Relaxed structures: Sr2Ru4Ge2AsP

In Sr2Ru4Ge2AsP, a fraction x of the Sr atoms was replaced by Ba. Every composition used one cell of 10 atoms with 2 of these sites, and the atoms and the lattice relaxed.

Sr2Ru4Ge2AsP (Amm2), relaxed in SCAN+rVV10 (VASP):
{"group": "Amm2", "cell": {"a": 5.938, "b": 5.937, "c": 10.454}, "sites": [["As", "2b", 0.5, 0, 0.1365], ["Ge", "2a", 0, 0, 0.3613], ["Ge", "2b", 0.5, 0, 0.856], ["P", "2a", 0, 0, 0.6494], ["Ru", "8f", 0.2454, 0.2475, 0.7446], ["Sr", "2a", 0, 0, 0.9992], ["Sr", "2b", 0.5, 0, 0.4989]]}

BaSrRu4Ge2AsP (Amm2), relaxed in PBEsol (our DFT code):
{"group": "Amm2", "cell": {"a": 5.95, "b": 5.943, "c": 10.804}, "sites": [["As", "2b", 0.5, 0, 0.1377], ["Ba", "2a", 0, 0, 0.0003], ["Ge", "2a", 0, 0, 0.3573], ["Ge", "2b", 0.5, 0, 0.8555], ["P", "2a", 0, 0, 0.6537], ["Ru", "8f", 0.2472, 0.2466, 0.7439], ["Sr", "2b", 0.5, 0, 0.4996]]}

BaSrRu4Ge2AsP (Amm2), relaxed in SCAN+rVV10 (VASP):
{"group": "Amm2", "cell": {"a": 5.965, "b": 5.957, "c": 10.927}, "sites": [["As", "2b", 0.5, 0, 0.8575], ["Ba", "2a", 0, 0, 0.9992], ["Ge", "2a", 0, 0, 0.6482], ["Ge", "2b", 0.5, 0, 0.148], ["P", "2a", 0, 0, 0.3443], ["Ru", "8f", 0.2479, 0.2455, 0.2556], ["Sr", "2b", 0.5, 0, 0.5005]]}

BaSrRu4Ge2AsP (Amm2), relaxed in r2SCAN+SOC (our DFT code):
{"group": "Amm2", "cell": {"a": 5.98, "b": 5.973, "c": 11.169}, "sites": [["As", "2b", 0.5, 0, 0.8584], ["Ba", "2a", 0, 0, 0.9995], ["Ge", "2a", 0, 0, 0.648], ["Ge", "2b", 0.5, 0, 0.1498], ["P", "2a", 0, 0, 0.341], ["Ru", "8f", 0.2472, 0.2465, 0.256], ["Sr", "2b", 0.5, 0, 0.4998]]}

BaSrRu4Ge2AsP (Amm2), relaxed in HSE06 (our DFT code):
{"group": "Amm2", "cell": {"a": 5.99, "b": 5.982, "c": 10.975}, "sites": [["As", "2b", 0.5, 0, 0.8563], ["Ba", "2a", 0, 0, 0.9995], ["Ge", "2a", 0, 0, 0.6494], ["Ge", "2b", 0.5, 0, 0.1514], ["P", "2a", 0, 0, 0.3388], ["Ru", "8f", 0.2467, 0.2463, 0.2562], ["Sr", "2b", 0.5, 0, 0.4999]]}

Ba2Ru4Ge2AsP (Amm2), relaxed in PBEsol (our DFT code):
{"group": "Amm2", "cell": {"a": 5.959, "b": 5.956, "c": 11.255}, "sites": [["As", "2b", 0.5, 0, 0.1431], ["Ba", "2a", 0, 0, 0.0008], ["Ba", "2b", 0.5, 0, 0.5006], ["Ge", "2a", 0, 0, 0.352], ["Ge", "2b", 0.5, 0, 0.8491], ["P", "2a", 0, 0, 0.6591], ["Ru", "8f", 0.2462, 0.2469, 0.7438]]}

Ba2Ru4Ge2AsP (Amm2), relaxed in HSE06 (our DFT code):
{"group": "Amm2", "cell": {"a": 6.006, "b": 6.003, "c": 11.422}, "sites": [["As", "2b", 0.5, 0, 0.1483], ["Ba", "2a", 0, 0, 0.0009], ["Ba", "2b", 0.5, 0, 0.501], ["Ge", "2a", 0, 0, 0.3454], ["Ge", "2b", 0.5, 0, 0.8423], ["P", "2a", 0, 0, 0.6674], ["Ru", "8f", 0.2462, 0.2466, 0.7436]]}
